Relaxed structures: YCuS2

In YCuS2, every Y atom was replaced by Sc, In, La or Lu. Each began in the structure of YCuS2, and the atoms and the lattice relaxed within its symmetry.

YCuS2 (P-421m), relaxed in PBEsol (our DFT code):
{"group": "P-42_1m", "cell": {"a": 6.145, "c": 4.2}, "sites": [["Cu", "2a", 0, 0, 0], ["S", "4e", 0.1986, 0.6986, 0.2231], ["Y", "2c", 0, 0.5, 0.7234]]}

YCuS2 (P-421m), relaxed in WC (Quantum ESPRESSO):
{"group": "P-42_1m", "cell": {"a": 6.149, "c": 4.195}, "sites": [["Cu", "2a", 0, 0, 0], ["S", "4e", 0.1986, 0.6986, 0.225], ["Y", "2c", 0, 0.5, 0.7253]]}

YCuS2 (P-421m), relaxed in MS1 (VASP):
{"group": "P-42_1m", "cell": {"a": 6.249, "c": 4.246}, "sites": [["Cu", "2a", 0, 0, 0], ["S", "4e", 0.1992, 0.6992, 0.223], ["Y", "2c", 0, 0.5, 0.7252]]}

YCuS2 (P-421m), relaxed in r2SCAN+D3(BJ) (our DFT code):
{"group": "P-42_1m", "cell": {"a": 6.216, "c": 4.177}, "sites": [["Cu", "2a", 0, 0, 0], ["S", "4e", 0.1999, 0.6999, 0.2239], ["Y", "2c", 0, 0.5, 0.7233]]}

YCuS2 (P-421m), relaxed in HSE06 (our DFT code):
{"group": "P-42_1m", "cell": {"a": 6.283, "c": 4.176}, "sites": [["Cu", "2a", 0, 0, 0], ["S", "4e", 0.2, 0.7, 0.2277], ["Y", "2c", 0, 0.5, 0.7296]]}

YCuS2 (P-421m), relaxed in CAM-B3LYP+SOC (our DFT code):
{"group": "P-42_1m", "cell": {"a": 6.329, "c": 4.201}, "sites": [["Cu", "2a", 0, 0, 0], ["S", "4e", 0.2001, 0.7001, 0.2281], ["Y", "2c", 0, 0.5, 0.7293]]}

YCuS2 (P-421m), relaxed in optB88-vdW (CP2K):
{"group": "P-42_1m", "cell": {"a": 6.28, "c": 4.177}, "sites": [["Cu", "2a", 0, 0, 0], ["S", "4e", 0.1996, 0.6996, 0.2367], ["Y", "2c", 0, 0.5, 0.7392]]}

ScCuS2 (P-421m), relaxed in r2SCAN (our DFT code):
{"group": "P-42_1m", "cell": {"a": 5.994, "c": 3.943}, "sites": [["Cu", "2a", 0, 0, 0], ["S", "4e", 0.2006, 0.7006, 0.255], ["Sc", "2c", 0, 0.5, 0.7658]]}

ScCuS2 (P-421m), relaxed in PBEsol (our DFT code):
{"group": "P-42_1m", "cell": {"a": 5.891, "c": 3.934}, "sites": [["Cu", "2a", 0, 0, 0], ["S", "4e", 0.2009, 0.7009, 0.2649], ["Sc", "2c", 0, 0.5, 0.78]]}

ScCuS2 (P-421m), relaxed in MS1 (VASP):
{"group": "P-42_1m", "cell": {"a": 5.993, "c": 3.997}, "sites": [["Cu", "2a", 0, 0, 0], ["S", "4e", 0.1995, 0.6995, 0.253], ["Sc", "2c", 0, 0.5, 0.7614]]}

ScCuS2 (P-421m), relaxed in HSE06 (our DFT code):
{"group": "P-42_1m", "cell": {"a": 6.028, "c": 3.916}, "sites": [["Cu", "2a", 0, 0, 0], ["S", "4e", 0.2004, 0.7004, 0.2573], ["Sc", "2c", 0, 0.5, 0.7674]]}

InCuS2 (P-4m2), relaxed in MS1 (VASP):
{"group": "P-4m2", "cell": {"a": 3.942, "c": 5.509}, "sites": [["Cu", "1a", 0, 0, 0], ["In", "1c", 0.5, 0.5, 0.5], ["S", "2g", 0, 0.5, 0.222]]}

InCuS2 (P-4m2), relaxed in CAM-B3LYP+SOC (our DFT code):
{"group": "P-4m2", "cell": {"a": 3.96, "c": 5.562}, "sites": [["Cu", "1a", 0, 0, 0], ["In", "1c", 0.5, 0.5, 0.5], ["S", "2g", 0, 0.5, 0.2332]]}

InCuS2 (P-4m2), relaxed in optB88-vdW (CP2K):
{"group": "P-4m2", "cell": {"a": 3.985, "c": 5.57}, "sites": [["Cu", "1a", 0, 0, 0], ["In", "1c", 0.5, 0.5, 0.5], ["S", "2g", 0, 0.5, 0.221]]}

LaCuS2 (P-421m), unstable to distortion according to a learned potential, relaxed in r2SCAN (our DFT code):
{"group": "P-42_1m", "cell": {"a": 6.407, "c": 4.535}, "sites": [["Cu", "2a", 0, 0, 0], ["La", "2c", 0, 0.5, 0.6758], ["S", "4e", 0.2005, 0.7005, 0.1816]]}

LaCuS2 (P-421m), unstable to distortion according to a learned potential, relaxed in PBEsol (our DFT code):
{"group": "P-42_1m", "cell": {"a": 6.28, "c": 4.53}, "sites": [["Cu", "2a", 0, 0, 0], ["La", "2c", 0, 0.5, 0.6731], ["S", "4e", 0.1989, 0.6989, 0.1786]]}

LaCuS2 (P-421m), unstable to distortion according to a learned potential, relaxed in MS1 (VASP):
{"group": "P-42_1m", "cell": {"a": 6.396, "c": 4.552}, "sites": [["Cu", "2a", 0, 0, 0], ["La", "2c", 0, 0.5, 0.6793], ["S", "4e", 0.2001, 0.7001, 0.1835]]}

LaCuS2 (P-421m), unstable to distortion according to a learned potential, relaxed in HSE06 (our DFT code):
{"group": "P-42_1m", "cell": {"a": 6.46, "c": 4.497}, "sites": [["Cu", "2a", 0, 0, 0], ["La", "2c", 0, 0.5, 0.6855], ["S", "4e", 0.2003, 0.7003, 0.1895]]}

LaCuS2 (P-421m), unstable to distortion according to a learned potential, relaxed in optB88-vdW (CP2K):
{"group": "P-42_1m", "cell": {"a": 6.474, "c": 4.527}, "sites": [["Cu", "2a", 0, 0, 0], ["La", "2c", 0, 0.5, 0.6806], ["S", "4e", 0.1998, 0.6998, 0.1886]]}

LuCuS2 (P-421m), relaxed in r2SCAN (our DFT code):
{"group": "P-42_1m", "cell": {"a": 6.161, "c": 4.08}, "sites": [["Cu", "2a", 0, 0, 0], ["Lu", "2c", 0, 0.5, 0.7421], ["S", "4e", 0.2002, 0.7002, 0.2387]]}

LuCuS2 (P-421m), relaxed in PBEsol (our DFT code):
{"group": "P-42_1m", "cell": {"a": 6.07, "c": 4.07}, "sites": [["Cu", "2a", 0, 0, 0], ["Lu", "2c", 0, 0.5, 0.7503], ["S", "4e", 0.1995, 0.6995, 0.2444]]}

LuCuS2 (P-421m), relaxed in MS1 (VASP):
{"group": "P-42_1m", "cell": {"a": 6.153, "c": 4.107}, "sites": [["Cu", "2a", 0, 0, 0], ["Lu", "2c", 0, 0.5, 0.742], ["S", "4e", 0.1994, 0.6994, 0.2386]]}

LuCuS2 (P-421m), relaxed in HSE06 (our DFT code):
{"group": "P-42_1m", "cell": {"a": 6.216, "c": 4.08}, "sites": [["Cu", "2a", 0, 0, 0], ["Lu", "2c", 0, 0.5, 0.7424], ["S", "4e", 0.2003, 0.7003, 0.2391]]}

InCuS2 (P-4m2), held on the lattice of YCuS2, relaxed in r2SCAN (our DFT code):
{"group": "P-4m2", "cell": {"a": 4.417, "c": 4.206}, "sites": [["Cu", "1a", 0, 0, 0], ["In", "1c", 0.5, 0.5, 0.5], ["S", "2g", 0, 0.5, 0.2044]]}

InCuS2 (P-4m2), held on the lattice of YCuS2, relaxed in PBEsol (our DFT code):
{"group": "P-4m2", "cell": {"a": 4.345, "c": 4.201}, "sites": [["Cu", "1a", 0, 0, 0], ["In", "1c", 0.5, 0.5, 0.5], ["S", "2g", 0, 0.5, 0.198]]}

InCuS2 (P-4m2), held on the lattice of YCuS2, relaxed in MS1 (VASP):
{"group": "P-4m2", "cell": {"a": 4.419, "c": 4.246}, "sites": [["Cu", "1a", 0, 0, 0], ["In", "1c", 0.5, 0.5, 0.5], ["S", "2g", 0, 0.5, 0.2048]]}

InCuS2 (P-4m2), held on the lattice of YCuS2, relaxed in HSE06 (our DFT code):
{"group": "P-4m2", "cell": {"a": 4.443, "c": 4.176}, "sites": [["Cu", "1a", 0, 0, 0], ["In", "1c", 0.5, 0.5, 0.5], ["S", "2g", 0, 0.5, 0.2107]]}

InCuS2 (P-4m2), held on the lattice of YCuS2, relaxed in optB88-vdW (CP2K):
{"group": "P-4m2", "cell": {"a": 4.44, "c": 4.177}, "sites": [["Cu", "1a", 0, 0, 0], ["In", "1c", 0.5, 0.5, 0.5], ["S", "2g", 0, 0.5, 0.1981]]}
